Relaxed structures: K2TaNbO6

In K2TaNbO6, a fraction x of the K atoms was replaced by Na. Every composition used one cell of 10 atoms with 2 of these sites, and the atoms and the lattice relaxed.

KNaTaNbO6 (F-43m), relaxed in PBE (VASP):
{"group": "F-43m", "cell": {"a": 8.005}, "sites": [["K", "4c", 0.25, 0.25, 0.25], ["Na", "4d", 0.25, 0.25, 0.75], ["Nb", "4a", 0, 0, 0], ["O", "24f", 0, 0, 0.2498], ["Ta", "4b", 0, 0, 0.5]]}

Na2TaNbO6 (Fm-3m), unstable to distortion according to a learned potential, relaxed in PBE (VASP):
{"group": "Fm-3m", "cell": {"a": 7.954}, "sites": [["Na", "8c", 0.25, 0.25, 0.25], ["Nb", "4a", 0, 0, 0], ["O", "24e", 0, 0, 0.2497], ["Ta", "4b", 0, 0, 0.5]]}
